Monoclinic BeCd3O4 from first principles

BeCd3O4 was modelled from BeZn3O4 (Cm; itself made from ZnO by substitution) by replacing Zn by Cd.

How was it computed?
VASP relaxed the cell in PBE, with PBE PAW potentials (Be, O, Cd), a 520 eV cutoff, Gaussian smearing of 0.1 eV. A copy was also relaxed with the machine-learned potential MACE-MPA-0.

Computing times, on virtual CPUs of a shared server
Method | k-points | One run
PBE (VASP) | 12×8×12 | 2.8 min on 6 CPUs
MACE-MPA-0 | n/a | under 1 s on 1 CPU
One run is the wall time to compute the 8-atom cell from scratch, at fixed geometry with those k-points, plus any analysis of its bands, orbitals and charges, which differs between methods.

A machine-learned potential finds that this structure, once disturbed, distorts and gains at least 52 meV per atom.

Where are the atoms?
data_BeCd3O4
_symmetry_space_group_name_H-M 'Cm'
_symmetry_Int_Tables_number 8
_cell_length_a 12.416
_cell_length_b 3.412
_cell_length_c 5.916
_cell_angle_alpha 90
_cell_angle_beta 116.25
_cell_angle_gamma 90
loop_
_atom_site_label
_atom_site_fract_x
_atom_site_fract_y
_atom_site_fract_z
Be1 0.4921 0 0.1337
O1 0.0279 0 0.3194
O2 0.3471 0 0.9839
O3 0.5665 0 0.9636
O4 0.81 0 0.4896
Cd1 0.2226 0 0.5618
Cd2 0.7705 0 0.0975
Cd3 0.0027 0 0.6899

Be has 4 O at 1.62 to 1.97 Å; Cd has 4 O at 2.15 to 2.35 Å.

What does the calculation predict?
Property | PBE | MACE-MPA-0
Band gap (eV) | 0.25 | n/a
Formation energy (eV/atom) | −1.271 | −1.405
Volume per atom (Å³) | 14.05 | 13.95

The PBE gap is so narrow that the bands may be crossed or inverted. Local-orbital LDA in the program SIESTA disagrees on the volume per atom, giving 12.84 Å³.

What is known of its stability?
At 0 K, MACE-MPA-0 finds it unstable, with imaginary vibration at the zone centre (down to 291i cm⁻¹).